Relaxed structures: BaTiO3

In BaTiO3, one Ti atom in 7 was replaced by V, Fe or Sb. All runs used one cell of 35 atoms, in which the atoms and the lattice relaxed.

V substituting for Ti in BaTiO3 (R3m), 1 in 7, spin-polarized, relaxed in PBEsol (Quantum ESPRESSO):
{"group": "R3", "cell": {"a": 14.884, "c": 6.904}, "sites": [["Ba", "3a", 0, 0, 0.9979], ["Ba", "9b", 0.0473, 0.8096, 0.6646], ["Ba", "9b", 0.1435, 0.4291, 0.9982], ["O", "9b", 0.0005, 0.5004, 0.9892], ["O", "9b", 0.0223, 0.4047, 0.3219], ["O", "9b", 0.0242, 0.9051, 0.3248], ["O", "9b", 0.0702, 0.2137, 0.9886], ["O", "9b", 0.072, 0.7132, 0.9894], ["O", "9b", 0.1145, 0.0227, 0.6517], ["O", "9b", 0.1917, 0.739, 0.6553], ["Ti", "9b", 0.0476, 0.8101, 0.1736], ["Ti", "9b", 0.1427, 0.4277, 0.5072], ["V", "3a", 0, 0, 0.5063]]}

Fe substituting for Ti in BaTiO3 (R3m), 1 in 7, spin-polarized, relaxed in PBEsol (Quantum ESPRESSO):
{"group": "R3", "cell": {"a": 14.916, "c": 6.936}, "sites": [["Ba", "3a", 0, 0, 0.0019], ["Ba", "9b", 0.0474, 0.2365, 0.6657], ["Ba", "9b", 0.1439, 0.7137, 0.0005], ["Fe", "3a", 0, 0, 0.4895], ["O", "9b", 0.023, 0.116, 0.349], ["O", "9b", 0.0251, 0.6203, 0.3465], ["O", "9b", 0.0714, 0.3558, 0.0136], ["O", "9b", 0.0732, 0.8585, 0.0132], ["O", "9b", 0.1206, 0.0966, 0.6806], ["O", "9b", 0.1663, 0.8323, 0.3464], ["O", "9b", 0.1889, 0.4524, 0.6802], ["Ti", "9b", 0.048, 0.2389, 0.1535], ["Ti", "9b", 0.1427, 0.7143, 0.4877]]}

Sb substituting for Ti in BaTiO3 (R3m), 1 in 7, relaxed in PBEsol (Quantum ESPRESSO):
{"group": "R-3", "cell": {"a": 14.97, "c": 6.934}, "sites": [["Ba", "3a", 0, 0, 0], ["Ba", "18f", 0.0477, 0.2393, 0.667], ["O", "9e", 0, 0.5, 0], ["O", "18f", 0.0223, 0.6181, 0.3312], ["O", "18f", 0.0234, 0.1191, 0.3333], ["O", "18f", 0.0722, 0.8573, 0.0001], ["Sb", "3b", 0, 0, 0.5], ["Ti", "18f", 0.0512, 0.2423, 0.1585]]}
